Relaxed structures: BaSrMgIn

In BaSrMgIn, every Ba atom was replaced by K, Rb or La. Each began in the structure of BaSrMgIn, and the atoms and the lattice relaxed within its symmetry.

BaSrMgIn (F-43m), relaxed in BEEF-vdW (VASP):
{"group": "F-43m", "cell": {"a": 8.456}, "sites": [["Ba", "4a", 0, 0, 0], ["In", "4d", 0.25, 0.25, 0.75], ["Mg", "4c", 0.25, 0.25, 0.25], ["Sr", "4b", 0, 0, 0.5]]}

KSrMgIn (F-43m), unstable to distortion according to a learned potential, relaxed in PBEsol (our DFT code):
{"group": "F-43m", "cell": {"a": 8.214}, "sites": [["In", "4d", 0.25, 0.25, 0.75], ["K", "4a", 0, 0, 0], ["Mg", "4c", 0.25, 0.25, 0.25], ["Sr", "4b", 0, 0, 0.5]]}

KSrMgIn (F-43m), unstable to distortion according to a learned potential, relaxed in BEEF-vdW (VASP):
{"group": "F-43m", "cell": {"a": 8.472}, "sites": [["In", "4d", 0.25, 0.25, 0.75], ["K", "4a", 0, 0, 0], ["Mg", "4c", 0.25, 0.25, 0.25], ["Sr", "4b", 0, 0, 0.5]]}

RbSrMgIn (F-43m), unstable to distortion according to a learned potential, relaxed in PBEsol (our DFT code):
{"group": "F-43m", "cell": {"a": 8.372}, "sites": [["In", "4d", 0.25, 0.25, 0.75], ["Mg", "4c", 0.25, 0.25, 0.25], ["Rb", "4a", 0, 0, 0], ["Sr", "4b", 0, 0, 0.5]]}

RbSrMgIn (F-43m), unstable to distortion according to a learned potential, relaxed in BEEF-vdW (VASP):
{"group": "F-43m", "cell": {"a": 8.665}, "sites": [["In", "4d", 0.25, 0.25, 0.75], ["Mg", "4c", 0.25, 0.25, 0.25], ["Rb", "4a", 0, 0, 0], ["Sr", "4b", 0, 0, 0.5]]}

LaSrMgIn (F-43m), relaxed in BEEF-vdW (VASP):
{"group": "F-43m", "cell": {"a": 8.086}, "sites": [["In", "4d", 0.25, 0.25, 0.75], ["La", "4a", 0, 0, 0], ["Mg", "4c", 0.25, 0.25, 0.25], ["Sr", "4b", 0, 0, 0.5]]}

RbSrMgIn (F-43m), held on the lattice of BaSrMgIn, relaxed in r2SCAN (our DFT code):
{"group": "F-43m", "cell": {"a": 8.412}, "sites": [["In", "4d", 0.25, 0.25, 0.75], ["Mg", "4c", 0.25, 0.25, 0.25], ["Rb", "4a", 0, 0, 0], ["Sr", "4b", 0, 0, 0.5]]}

RbSrMgIn (F-43m), held on the lattice of BaSrMgIn, relaxed in PBEsol (our DFT code):
{"group": "F-43m", "cell": {"a": 8.257}, "sites": [["In", "4d", 0.25, 0.25, 0.75], ["Mg", "4c", 0.25, 0.25, 0.25], ["Rb", "4a", 0, 0, 0], ["Sr", "4b", 0, 0, 0.5]]}

RbSrMgIn (F-43m), held on the lattice of BaSrMgIn, relaxed in BEEF-vdW (VASP):
{"group": "F-43m", "cell": {"a": 8.456}, "sites": [["In", "4d", 0.25, 0.25, 0.75], ["Mg", "4c", 0.25, 0.25, 0.25], ["Rb", "4a", 0, 0, 0], ["Sr", "4b", 0, 0, 0.5]]}
